CsYTe2 (R3m)

The starting structure is a calculated one from the Alexandria database (agm003152383).

VASP relaxed the cell in r2SCAN, with PBE PAW potentials (Y_sv, Te, Cs_sv), a 450 eV cutoff, Gaussian smearing of 0.02 eV. That geometry also served for the hybrid HSE06 (VASP). A copy was also relaxed with PBEsol (Quantum ESPRESSO) and the machine-learned potential PET-OMat-S.

Computing times, on virtual CPUs of a shared Intel Xeon server
Method | k-points | One run
r2SCAN (VASP) | 8×8×8 | not given
PBEsol (Quantum ESPRESSO) | 8×8×8 | 2.5 min on 4 CPUs
SCAN (VASP) | 8×8×8 | not given
TASK (GPAW) | 8×8×8 | not given
B1WC (VASP) | 4×4×4 | not given
HSE06 (VASP) | 4×4×4 | not given
PET-OMat-S | n/a | under 1 s on 1 CPU
One run is the wall time to compute the 4-atom cell from scratch, at fixed geometry with those k-points, plus any analysis of its bands, orbitals and charges, which differs between methods.

Spin-orbit coupling is left out of the properties listed below, though the crystal holds Te.

The crystal is trigonal (R3m). Its primitive cell in JSON:
{"lattice_angstrom": [[4.5282, 0.0, 0.0], [-2.2641, -3.9215, 0.0], [0.0, 2.6143, -8.9979]], "species": ["Y", "Te", "Te", "Cs"], "fractional": [[0.1685, 0.337, 0.5055], [0.5648, 0.1296, 0.6943], [0.7719, 0.5438, 0.3157], [0.0001, 0.0002, 0.0004]]}

Cs has 6 Te at 3.80 to 3.86 Å; Y has 6 Te at 3.12 Å.

Property | Method and value
Band gap (eV) | r2SCAN gives 1.77, HSE06 gives 2.12, PBEsol gives 1.23
Formation energy (eV/atom) | r2SCAN gives −1.668, PBEsol gives −1.402, PET-OMat-S gives −1.408
Volume per atom (Å³) | r2SCAN gives 39.94, PBEsol gives 37.76, PET-OMat-S gives 40.22
Bulk modulus (GPa) | PBEsol gives 30, PET-OMat-S gives 26
Harmonic-mean electron mass (m_e) | r2SCAN gives 0.524, PBEsol gives 0.471
Harmonic-mean hole mass (m_e) | r2SCAN gives 0.44
Shear modulus (GPa) | PBEsol gives 16, PET-OMat-S gives 15

In r2SCAN the gap is indirect; the valence edge is mainly Te p; the conduction edge is mainly Y d.

At 0 K, r2SCAN finds no imaginary vibration at the zone centre.